Crystal record: SnAlSe (P4/nmm)

This crystal was built from ZrGaSe (P4/nmm) by replacing Ga by Al, then replacing Zr by Sn.

We optimised the atoms and lattice with plane-wave PBEsol, keeping the symmetry. For comparison we relaxed it with the hybrid HSE06, the machine-learned potential MACE-MPA-0 and r2SCAN.

Computing times, on virtual CPUs of a shared AMD EPYC server
Method | k-points | One run
PBEsol | 11×11×5 | 30 s on 1 CPU
r2SCAN | 11×11×5 | 36 s on 1 CPU
HSE06 | 9×9×4 | 37 s on 6 CPUs
MACE-MPA-0 | n/a | under 1 s on 1 CPU
One run is the wall time to compute the 6-atom cell from scratch, at fixed geometry with those k-points, plus any analysis of its bands, orbitals and charges, which differs between methods.

A machine-learned potential finds that this structure, once disturbed, distorts and gains at least 143 meV per atom. HSE06 tends to make a metal's bands too wide and its moments too large, so a GGA is often nearer to measurement. The density of states is a broadened average over interpolated bands, and can be 20% or more from the value at the Fermi level itself.

Method | Formation energy (eV/atom) | Volume per atom (Å³) | Density of states at E_F (states/eV per atom) | Highest phonon at Γ (cm⁻¹)
PBEsol | −0.053 | 23.16 | 0.41 | 190
HSE06 | 0.026 | 23.91 | 0.29 | 181
MACE-MPA-0 | −0.072 | 23.41 | n/a | 187
r2SCAN | 0.053 | 24.48 | 0.34 | 208

It has no band gap in PBEsol. It has none in HSE06 either.

At 0 K, PBEsol finds it unstable against strain.

The crystal is tetragonal (P4/nmm). Its primitive cell in fractional coordinates:
a, b, c = 4.127, 4.127, 8.158 Å; α, β, γ = 90°, 90°, 90°
Al 0 0 0
Al 0.5 0.5 0
Se 0.5 0 0.6824
Se 0 0.5 0.3176
Sn 0.5 0 0.311
Sn 0 0.5 0.689